Cubic Mn21Ge2C6 from first principles

The starting structure is that of Co21B6Ge2 (Fm-3m), with Co replaced by Mn, and B replaced by C.

Method
VASP relaxed the atoms and the lattice in PBE, with PBE PAW potentials (C, Mn_pv, Ge_d), a 520 eV cutoff, Gaussian smearing of 0.1 eV and 5×5×5 k-points along the computed cell's own vectors. The spins are collinear and spin–orbit coupling is left out, so no moment has an orbital part. An atom's moment is the part within a sphere round it, so the atoms' moments needn't add up to the cell's. In a test, such moments on V to Ni lay typically 0.2 to 0.4 μB from measured ordered moments.

Computing times, on virtual CPUs of a shared Intel Xeon server
Method | k-points | Work | Runs | Total CPU time
PBE (VASP) | 5×5×5 | 1 cell of 29 atoms, relaxed | 3 | 5.8 h
A total includes any relaxation, mostly from another method's geometry, and further runs for band edges, spin states, other properties or references, whose cells and meshes can differ.

The PBE formation energy is against the pure elements, each relaxed by the same method, and has no fitted corrections. In a test on known compounds, such values lay typically 0.05 eV per atom from measured enthalpies, and over 0.18 in one case of ten. It doesn't show whether the crystal is stable against other compounds.

Results
Property | Method and value
Net spin moment of the 29-atom cell | PBE gives 20.03 μB
Formation energy | PBE gives −0.063 eV/atom
Volume | PBE gives 9.88 Å³ per atom

In PBE the state given has antiparallel spins that don't cancel, and no gap or one of under 0.1 eV. Its spins started with sizes of 4 μB on Mn. The crystal was relaxed from a start with parallel spins. No other order was tried, so the true one is left open. The relaxation kept the symmetry of the atoms and their starting spins. Any distortions of under 0.02 Å were then averaged out.

Structure
The crystal is cubic (Fm-3m). Its 29-atom cell in POSCAR format:
Mn21Ge2C6
1.0
0 5.2318 5.2318
5.2318 0 5.2318
5.2318 5.2318 0
C Mn Ge
6 21 2
Direct
0.7244 0.7244 0.2756
0.2756 0.7244 0.2756
0.7244 0.2756 0.2756
0.2756 0.2756 0.7244
0.7244 0.2756 0.7244
0.2756 0.7244 0.7244
0 0 0
0.6153 0.6153 0.1542
0.6153 0.1542 0.6153
0.1542 0.6153 0.6153
0.6153 0.6153 0.6153
0.3847 0.3847 0.8458
0.3847 0.8458 0.3847
0.8458 0.3847 0.3847
0.3847 0.3847 0.3847
0 0 0.3323
0.6677 0 0.3323
0 0.6677 0.3323
0.6677 0.3323 0
0 0.3323 0
0 0.3323 0.6677
0.3323 0.6677 0
0.3323 0 0.6677
0.3323 0 0
0 0 0.6677
0 0.6677 0
0.6677 0 0
0.75 0.75 0.75
0.25 0.25 0.25

Spin moments in μB, in the same order of atoms:
PBE: −0.09 −0.09 −0.09 −0.09 −0.09 −0.09 −1.56 1.38 1.38 1.38 1.38 1.38 1.38 1.38 1.38 0.92 0.92 0.92 0.92 0.92 0.92 0.92 0.92 0.92 0.92 0.92 0.92 −0.04 −0.04